Relaxed structures: Hf3TaSe8

One point defect at a time was put into Hf3TaSe8: Se vacancy (site 1 of 4); O interstitial. The perfect cell has 36 atoms. Its lattice was held, and the atoms relaxed.

Hf3TaSe8 (P-3m1), relaxed in r2SCAN+D3(BJ):
{"group": "P-3m1", "cell": {"a": 3.687, "c": 24.849}, "sites": [["Hf", "1b", 0, 0, 0.5], ["Hf", "2c", 0, 0, 0.2485], ["Se", "2d", "1/3", "2/3", 0.1846], ["Se", "2d", "1/3", "2/3", 0.4362], ["Se", "2d", "1/3", "2/3", 0.6879], ["Se", "2d", "1/3", "2/3", 0.9379], ["Ta", "1a", 0, 0, 0]]}

Hf3TaSe8 (P-3m1), relaxed in rVV10:
{"group": "P-3m1", "cell": {"a": 3.733, "c": 24.856}, "sites": [["Hf", "1b", 0, 0, 0.5], ["Hf", "2c", 0, 0, 0.2486], ["Se", "2d", "1/3", "2/3", 0.0634], ["Se", "2d", "1/3", "2/3", 0.3135], ["Se", "2d", "1/3", "2/3", 0.5649], ["Se", "2d", "1/3", "2/3", 0.8165], ["Ta", "1a", 0, 0, 0]]}

A neutral Se vacancy (site 1 of 4) in Hf3TaSe8 (P-3m1), 36-atom cell, relaxed in r2SCAN+D3(BJ):
{"group": "P31m", "cell": {"a": 6.386, "c": 24.849}, "sites": [["Hf", "3c", 0, 0.6193, 0.7483], ["Hf", "3c", 0, 0.6663, 0.4999], ["Hf", "3c", 0, 0.6667, 0.2486], ["Se", "1a", 0, 0, 0.0624], ["Se", "1a", 0, 0, 0.3123], ["Se", "1a", 0, 0, 0.5637], ["Se", "2b", "1/3", "2/3", 0.0622], ["Se", "2b", "1/3", "2/3", 0.3123], ["Se", "2b", "1/3", "2/3", 0.5641], ["Se", "2b", "1/3", "2/3", 0.8176], ["Se", "3c", 0, 0.306, 0.6881], ["Se", "3c", 0, 0.3327, 0.9379], ["Se", "3c", 0, 0.3332, 0.4364], ["Se", "3c", 0, 0.3333, 0.1848], ["Ta", "3c", 0, 0.6672, 0.0002]]}

A neutral Se vacancy (site 1 of 4) in Hf3TaSe8 (P-3m1), 36-atom cell, relaxed in rVV10:
{"group": "P31m", "cell": {"a": 6.466, "c": 24.856}, "sites": [["Hf", "3c", 0, 0.6194, 0.7485], ["Hf", "3c", 0, 0.6662, 0.4999], ["Hf", "3c", 0, 0.6667, 0.2487], ["Se", "1a", 0, 0, 0.0635], ["Se", "1a", 0, 0, 0.3136], ["Se", "1a", 0, 0, 0.5648], ["Se", "2b", "1/3", "2/3", 0.0635], ["Se", "2b", "1/3", "2/3", 0.3136], ["Se", "2b", "1/3", "2/3", 0.5653], ["Se", "2b", "1/3", "2/3", 0.8191], ["Se", "3c", 0, 0.3065, 0.6869], ["Se", "3c", 0, 0.3322, 0.9366], ["Se", "3c", 0, 0.3332, 0.4351], ["Se", "3c", 0, 0.3333, 0.1836], ["Ta", "3c", 0, 0.6665, 0.0002]]}

A neutral O interstitial in Hf3TaSe8 (P-3m1), 36-atom cell, relaxed in r2SCAN+D3(BJ):
37
Lattice="5.5309 3.1932 0 0 -6.3865 0 0 0 -24.8492" pbc="T T T"
Se 3.521 -4.171 -23.371
Se 1.678 -0.978 -23.371
Se 5.365 -0.978 -23.371
Se 1.495 -5.311 -20.455
Se 3.342 -2.116 -20.454
Se 5.181 1.078 -20.454
Hf 1.492 -3.182 -18.881
Hf 5.18 -3.181 -18.872
Hf 3.337 0.008 -18.875
Se 3.326 -4.256 -17.3
Se 1.483 -1.053 -17.301
Se 5.186 -1.047 -17.29
Se 4.399 -2.98 -14.281
Se 3.06 -1.024 -14.192
Se 0.132 -2.202 -13.805
O 2.111 -5.031 -12.839
Hf 2.237 -2.973 -12.444
Hf 0.489 -6.08 -12.186
Hf 3.836 0.427 -12.056
Se 0.229 -3.973 -10.714
Se 4.038 -3.84 -10.613
Se 2.108 -1.006 -10.642
Se 1.858 -5.164 -7.675
Se 0.016 -1.972 -7.667
Se 3.703 -1.968 -7.661
Hf 0.014 -6.23 -6.092
Hf 1.855 -3.037 -6.092
Hf 3.699 0.159 -6.091
Se 0.009 -4.102 -4.512
Se 3.696 -4.101 -4.511
Se 1.852 -0.909 -4.511
Se 1.685 -5.233 -1.598
Se 3.529 -2.04 -1.598
Se 5.372 1.153 -1.598
Ta 1.681 -3.106 -0.06
Ta 5.369 -3.105 -0.06
Ta 3.525 0.087 -0.06

A neutral O interstitial in Hf3TaSe8 (P-3m1), 36-atom cell, relaxed in rVV10:
37
Lattice="5.5998 3.233 0 0 -6.4661 0 0 0 -24.8563" pbc="T T T"
Se 3.569 -4.224 -23.346
Se 1.702 -0.991 -23.346
Se 5.435 -0.991 -23.346
Se 1.529 -5.372 -20.488
Se 3.399 -2.136 -20.487
Se 5.26 1.098 -20.487
Hf 1.526 -3.215 -18.885
Hf 5.259 -3.213 -18.875
Hf 3.395 0.014 -18.877
Se 3.379 -4.306 -17.276
Se 1.514 -1.06 -17.278
Se 5.268 -1.053 -17.263
Se 4.472 -3.04 -14.309
Se 3.071 -1.053 -14.226
Se 0.118 -2.281 -13.865
O 2.124 -5.089 -12.852
Hf 2.255 -3.004 -12.458
Hf 0.478 -6.134 -12.171
Hf 3.872 0.444 -12.067
Se 0.213 -4.01 -10.679
Se 4.077 -3.892 -10.584
Se 2.124 -1.018 -10.626
Se 1.876 -5.23 -7.706
Se 0.011 -1.999 -7.696
Se 3.744 -1.994 -7.69
Hf 0.01 -6.308 -6.094
Hf 1.873 -3.076 -6.092
Hf 3.739 0.161 -6.093
Se 0.002 -4.156 -4.484
Se 3.736 -4.154 -4.483
Se 1.869 -0.922 -4.483
Se 1.71 -5.299 -1.628
Se 3.577 -2.066 -1.628
Se 5.444 1.167 -1.628
Ta 1.706 -3.145 -0.059
Ta 5.439 -3.145 -0.059
Ta 3.573 0.088 -0.059
